Relaxed structures: CoNi3Cu2

In CoNi3Cu2, every Co atom was replaced by Ag, Ir or Pt. Each began in the structure of CoNi3Cu2, and the atoms and the lattice relaxed within its symmetry.

CoNi3Cu2 (P-3m1), spin-polarized, relaxed in r2SCAN:
{"group": "P-3m1", "cell": {"a": 4.955, "c": 6.144}, "sites": [["Co", "2d", "1/3", "2/3", 0.3424], ["Cu", "1a", 0, 0, 0], ["Cu", "3e", 0, 0.5, 0], ["Ni", "6i", 0.167, 0.334, 0.6629]]}

CoNi3Cu2 (P-3m1), spin-polarized, relaxed in r2SCAN+rVV10:
{"group": "P-3m1", "cell": {"a": 4.938, "c": 6.119}, "sites": [["Co", "2d", "1/3", "2/3", 0.3423], ["Cu", "1a", 0, 0, 0], ["Cu", "3e", 0, 0.5, 0], ["Ni", "6i", 0.167, 0.334, 0.663]]}

CoNi3Cu2 (P-3m1), spin-polarized, relaxed in HSEsol:
{"group": "P-3m1", "cell": {"a": 4.973, "c": 6.21}, "sites": [["Co", "2d", "1/3", "2/3", 0.3368], ["Cu", "1a", 0, 0, 0], ["Cu", "3e", 0, 0.5, 0], ["Ni", "6i", 0.1661, 0.3322, 0.6629]]}

CoNi3Cu2 (P-3m1), spin-polarized, relaxed in HSE06 (doubtful):
{"group": "P-3m1", "cell": {"a": 5.084, "c": 6.404}, "sites": [["Co", "2d", "1/3", "2/3", 0.3335], ["Cu", "1a", 0, 0, 0], ["Cu", "3e", 0, 0.5, 0], ["Ni", "6i", 0.1661, 0.3322, 0.6669]]}

AgNi3Cu2 (P-3m1), spin-polarized, relaxed in PBEsol:
{"group": "P-3m1", "cell": {"a": 5.101, "c": 6.225}, "sites": [["Ag", "2d", "1/3", "2/3", 0.3405], ["Cu", "1a", 0, 0, 0], ["Cu", "3e", 0, 0.5, 0], ["Ni", "6i", 0.1619, 0.3239, 0.6726]]}

AgNi3Cu2 (P-3m1), spin-polarized, relaxed in r2SCAN+rVV10:
{"group": "P-3m1", "cell": {"a": 5.107, "c": 6.237}, "sites": [["Ag", "2d", "1/3", "2/3", 0.3402], ["Cu", "1a", 0, 0, 0], ["Cu", "3e", 0, 0.5, 0], ["Ni", "6i", 0.1614, 0.3229, 0.6723]]}

AgNi3Cu2 (P-3m1), spin-polarized, relaxed in HSE06 (doubtful):
{"group": "P-3m1", "cell": {"a": 5.252, "c": 6.451}, "sites": [["Ag", "2d", "1/3", "2/3", 0.3385], ["Cu", "1a", 0, 0, 0], ["Cu", "3e", 0, 0.5, 0], ["Ni", "6i", 0.1616, 0.3232, 0.6721]]}

IrNi3Cu2 (P-3m1), spin-polarized, relaxed in r2SCAN+rVV10:
{"group": "P-3m1", "cell": {"a": 5.049, "c": 6.22}, "sites": [["Cu", "1a", 0, 0, 0], ["Cu", "3e", 0, 0.5, 0], ["Ir", "2d", "1/3", "2/3", 0.3398], ["Ni", "6i", 0.164, 0.3281, 0.6665]]}

IrNi3Cu2 (P-3m1), spin-polarized, relaxed in HSEsol (doubtful):
{"group": "P-3m1", "cell": {"a": 5.093, "c": 6.286}, "sites": [["Cu", "1a", 0, 0, 0], ["Cu", "3e", 0, 0.5, 0], ["Ir", "2d", "1/3", "2/3", 0.3375], ["Ni", "6i", 0.165, 0.33, 0.6671]]}

IrNi3Cu2 (P-3m1), spin-polarized, relaxed in HSE06 (doubtful):
{"group": "P-3m1", "cell": {"a": 5.166, "c": 6.38}, "sites": [["Cu", "1a", 0, 0, 0], ["Cu", "3e", 0, 0.5, 0], ["Ir", "2d", "1/3", "2/3", 0.3387], ["Ni", "6i", 0.1651, 0.3302, 0.6683]]}

PtNi3Cu2 (P-3m1), spin-polarized, relaxed in PBEsol:
{"group": "P-3m1", "cell": {"a": 5.066, "c": 6.223}, "sites": [["Cu", "1a", 0, 0, 0], ["Cu", "3e", 0, 0.5, 0], ["Ni", "6i", 0.1634, 0.3268, 0.6692], ["Pt", "2d", "1/3", "2/3", 0.3376]]}

PtNi3Cu2 (P-3m1), spin-polarized, relaxed in r2SCAN+rVV10:
{"group": "P-3m1", "cell": {"a": 5.073, "c": 6.239}, "sites": [["Cu", "1a", 0, 0, 0], ["Cu", "3e", 0, 0.5, 0], ["Ni", "6i", 0.1634, 0.3267, 0.6695], ["Pt", "2d", "1/3", "2/3", 0.3375]]}

PtNi3Cu2 (P-3m1), spin-polarized, relaxed in HSEsol:
{"group": "P-3m1", "cell": {"a": 5.165, "c": 6.271}, "sites": [["Cu", "1a", 0, 0, 0], ["Cu", "3e", 0, 0.5, 0], ["Ni", "6i", 0.1649, 0.3298, 0.6685], ["Pt", "2d", "1/3", "2/3", 0.3323]]}

PtNi3Cu2 (P-3m1), spin-polarized, relaxed in HSE06 (doubtful):
{"group": "P-3m1", "cell": {"a": 5.239, "c": 6.351}, "sites": [["Cu", "1a", 0, 0, 0], ["Cu", "3e", 0, 0.5, 0], ["Ni", "6i", 0.1653, 0.3305, 0.6675], ["Pt", "2d", "1/3", "2/3", 0.3309]]}

AgNi3Cu2 (P-3m1), held on the lattice of CoNi3Cu2, spin-polarized, relaxed in r2SCAN:
{"group": "P-3m1", "cell": {"a": 4.955, "c": 6.144}, "sites": [["Ag", "2d", "1/3", "2/3", 0.3403], ["Cu", "1a", 0, 0, 0], ["Cu", "3e", 0, 0.5, 0], ["Ni", "6i", 0.1626, 0.3251, 0.6731]]}

AgNi3Cu2 (P-3m1), held on the lattice of CoNi3Cu2, spin-polarized, relaxed in PBEsol:
{"group": "P-3m1", "cell": {"a": 4.932, "c": 6.089}, "sites": [["Ag", "2d", "1/3", "2/3", 0.3403], ["Cu", "1a", 0, 0, 0], ["Cu", "3e", 0, 0.5, 0], ["Ni", "6i", 0.1628, 0.3257, 0.6731]]}

AgNi3Cu2 (P-3m1), held on the lattice of CoNi3Cu2, spin-polarized, relaxed in r2SCAN+rVV10:
{"group": "P-3m1", "cell": {"a": 4.938, "c": 6.119}, "sites": [["Ag", "2d", "1/3", "2/3", 0.3402], ["Cu", "1a", 0, 0, 0], ["Cu", "3e", 0, 0.5, 0], ["Ni", "6i", 0.1626, 0.3253, 0.6731]]}

AgNi3Cu2 (P-3m1), held on the lattice of CoNi3Cu2, spin-polarized, relaxed in HSEsol (doubtful):
{"group": "P-3m1", "cell": {"a": 4.974, "c": 6.213}, "sites": [["Ag", "2d", "1/3", "2/3", 0.3393], ["Cu", "1a", 0, 0, 0], ["Cu", "3e", 0, 0.5, 0], ["Ni", "6i", 0.1628, 0.3256, 0.6728]]}
